Relaxed structures: Rb2InBiI6

In Rb2InBiI6 at 1 GPa, every Bi atom was replaced by As, Sb or La. Each began in the structure of Rb2InBiI6, and the atoms and the lattice relaxed at 1 GPa within its symmetry.

Rb2InBiI6 (R3), at 1 GPa, relaxed in r2SCAN (our DFT code):
{"group": "R3", "cell": {"a": 8.793, "c": 20.207}, "sites": [["Bi", "3a", 0, 0, 0.2866], ["I", "9b", 0.0213, 0.6026, 0.0407], ["I", "9b", 0.0848, 0.3441, 0.8705], ["In", "3a", 0, 0, 0.7839], ["Rb", "3a", 0, 0, 0.0117], ["Rb", "3a", 0, 0, 0.5232]]}

Rb2InBiI6 (R3), at 1 GPa, relaxed in mBEEF (VASP):
{"group": "R3", "cell": {"a": 8.766, "c": 20.77}, "sites": [["Bi", "3a", 0, 0, 0.2875], ["I", "9b", 0.0205, 0.6003, 0.0401], ["I", "9b", 0.0866, 0.3447, 0.8733], ["In", "3a", 0, 0, 0.7839], ["Rb", "3a", 0, 0, 0.0088], ["Rb", "3a", 0, 0, 0.5186]]}

Rb2InBiI6 (R3), at 1 GPa, relaxed in HISS+SOC (our DFT code) (doubtful: this method may have relaxed the cell to another structure than the given one):
{"group": "R3", "cell": {"a": 8.559, "c": 20.792}, "sites": [["Bi", "3a", 0, 0, 0.2871], ["I", "9b", 0.0138, 0.4438, 0.5361], ["I", "9b", 0.1093, 0.7635, 0.3731], ["In", "3a", 0, 0, 0.7872], ["Rb", "3a", 0, 0, 0.0181], ["Rb", "3a", 0, 0, 0.5189]]}

Rb2InBiI6 (R3), at 1 GPa, relaxed in LDA (CP2K):
{"group": "R3", "cell": {"a": 8.706, "c": 18.816}, "sites": [["Bi", "3a", 0, 0, 0.285], ["I", "9b", 0.0281, 0.6182, 0.0447], ["I", "9b", 0.0754, 0.3416, 0.8663], ["In", "3a", 0, 0, 0.7792], ["Rb", "3a", 0, 0, 0.0085], ["Rb", "3a", 0, 0, 0.5331]]}

Rb2InAsI6 (R3), at 1 GPa, relaxed in r2SCAN (our DFT code):
{"group": "R3", "cell": {"a": 8.425, "c": 20.015}, "sites": [["As", "3a", 0, 0, 0.2839], ["I", "9b", 0.0167, 0.5655, 0.0322], ["I", "9b", 0.1179, 0.3501, 0.8688], ["In", "3a", 0, 0, 0.7839], ["Rb", "3a", 0, 0, 0.035], ["Rb", "3a", 0, 0, 0.5329]]}

Rb2InAsI6 (R3), at 1 GPa, relaxed in PBEsol (our DFT code):
{"group": "R3", "cell": {"a": 8.331, "c": 19.633}, "sites": [["As", "3a", 0, 0, 0.2839], ["I", "9b", 0.0178, 0.568, 0.0329], ["I", "9b", 0.1164, 0.3511, 0.8682], ["In", "3a", 0, 0, 0.7839], ["Rb", "3a", 0, 0, 0.0348], ["Rb", "3a", 0, 0, 0.533]]}

Rb2InAsI6 (R3), at 1 GPa, relaxed in HISS+SOC (our DFT code):
{"group": "R3", "cell": {"a": 8.402, "c": 20.042}, "sites": [["As", "3a", 0, 0, 0.2839], ["I", "9b", 0.0181, 0.5638, 0.0313], ["I", "9b", 0.1211, 0.3516, 0.8699], ["In", "3a", 0, 0, 0.784], ["Rb", "3a", 0, 0, 0.036], ["Rb", "3a", 0, 0, 0.5314]]}

Rb2InSbI6 (R3), at 1 GPa, relaxed in r2SCAN (our DFT code):
{"group": "R3", "cell": {"a": 8.698, "c": 20.126}, "sites": [["I", "9b", 0.0182, 0.5896, 0.0377], ["I", "9b", 0.0942, 0.3461, 0.8697], ["In", "3a", 0, 0, 0.7846], ["Rb", "3a", 0, 0, 0.0205], ["Rb", "3a", 0, 0, 0.5257], ["Sb", "3a", 0, 0, 0.2858]]}

Rb2InSbI6 (R3), at 1 GPa, relaxed in PBEsol (our DFT code):
{"group": "R3", "cell": {"a": 8.58, "c": 19.794}, "sites": [["I", "9b", 0.0186, 0.5908, 0.0389], ["I", "9b", 0.0926, 0.3427, 0.8697], ["In", "3a", 0, 0, 0.7837], ["Rb", "3a", 0, 0, 0.0179], ["Rb", "3a", 0, 0, 0.5257], ["Sb", "3a", 0, 0, 0.2857]]}

Rb2InSbI6 (R3), at 1 GPa, relaxed in mBEEF (VASP):
{"group": "R3", "cell": {"a": 8.707, "c": 20.391}, "sites": [["I", "9b", 0.018, 0.5871, 0.0366], ["I", "9b", 0.097, 0.3476, 0.8707], ["In", "3a", 0, 0, 0.7847], ["Rb", "3a", 0, 0, 0.0213], ["Rb", "3a", 0, 0, 0.5251], ["Sb", "3a", 0, 0, 0.2859]]}

Rb2InSbI6 (R3), at 1 GPa, relaxed in HSE06 (VASP):
{"group": "R3", "cell": {"a": 8.694, "c": 20.346}, "sites": [["I", "9b", 0.0212, 0.5917, 0.0375], ["I", "9b", 0.0957, 0.3491, 0.8712], ["In", "3a", 0, 0, 0.7851], ["Rb", "3a", 0, 0, 0.0186], ["Rb", "3a", 0, 0, 0.5226], ["Sb", "3a", 0, 0, 0.2864]]}

Rb2InSbI6 (R3), at 1 GPa, relaxed in HISS+SOC (our DFT code):
{"group": "R3", "cell": {"a": 8.664, "c": 20.3}, "sites": [["I", "9b", 0.0227, 0.5917, 0.0378], ["I", "9b", 0.0935, 0.345, 0.8715], ["In", "3a", 0, 0, 0.7847], ["Rb", "3a", 0, 0, 0.0174], ["Rb", "3a", 0, 0, 0.5225], ["Sb", "3a", 0, 0, 0.2866]]}

Rb2InLaI6 (R3), at 1 GPa, relaxed in r2SCAN (our DFT code):
{"group": "R3", "cell": {"a": 8.972, "c": 20.06}, "sites": [["I", "9b", 0.0306, 0.7365, 0.3802], ["I", "9b", 0.0682, 0.3392, 0.8712], ["In", "3a", 0, 0, 0.7759], ["La", "3a", 0, 0, 0.2854], ["Rb", "3a", 0, 0, 0.0001], ["Rb", "3a", 0, 0, 0.5233]]}

Rb2InLaI6 (R3), at 1 GPa, relaxed in PBEsol (our DFT code):
{"group": "R3", "cell": {"a": 8.857, "c": 19.368}, "sites": [["I", "9b", 0.0273, 0.7371, 0.382], ["I", "9b", 0.0672, 0.3363, 0.8692], ["In", "3a", 0, 0, 0.7729], ["La", "3a", 0, 0, 0.2838], ["Rb", "3a", 0, 0, 0.0011], ["Rb", "3a", 0, 0, 0.5277]]}

Rb2InLaI6 (R3), at 1 GPa, relaxed in mBEEF (VASP):
{"group": "R3", "cell": {"a": 8.924, "c": 21.095}, "sites": [["I", "9b", 0.0339, 0.6312, 0.0446], ["I", "9b", 0.0682, 0.3423, 0.8757], ["In", "3a", 0, 0, 0.78], ["La", "3a", 0, 0, 0.2875], ["Rb", "3a", 0, 0, 0.5134], ["Rb", "3a", 0, 0, 0.997]]}

Rb2InLaI6 (R3), at 1 GPa, relaxed in HSE06 (VASP):
{"group": "R3", "cell": {"a": 8.916, "c": 20.762}, "sites": [["I", "9b", 0.0318, 0.7366, 0.3792], ["I", "9b", 0.0692, 0.3407, 0.8743], ["In", "3a", 0, 0, 0.7785], ["La", "3a", 0, 0, 0.2869], ["Rb", "3a", 0, 0, 0.5157], ["Rb", "3a", 0, 0, 0.9976]]}

Rb2InLaI6 (R3), at 1 GPa, relaxed in HISS+SOC (our DFT code):
{"group": "R3", "cell": {"a": 8.923, "c": 20.433}, "sites": [["I", "9b", 0.0278, 0.7353, 0.3804], ["I", "9b", 0.068, 0.3397, 0.873], ["In", "3a", 0, 0, 0.7767], ["La", "3a", 0, 0, 0.2863], ["Rb", "3a", 0, 0, 0.518], ["Rb", "3a", 0, 0, 0.9975]]}

Rb2InLaI6 (R3), at 1 GPa, relaxed in LDA (CP2K):
{"group": "R3", "cell": {"a": 8.798, "c": 18.735}, "sites": [["I", "9b", 0.0017, 0.3977, 0.5341], ["I", "9b", 0.0186, 0.7341, 0.3848], ["In", "3a", 0, 0, 0.7662], ["La", "3a", 0, 0, 0.2819], ["Rb", "3a", 0, 0, 0.0001], ["Rb", "3a", 0, 0, 0.5342]]}
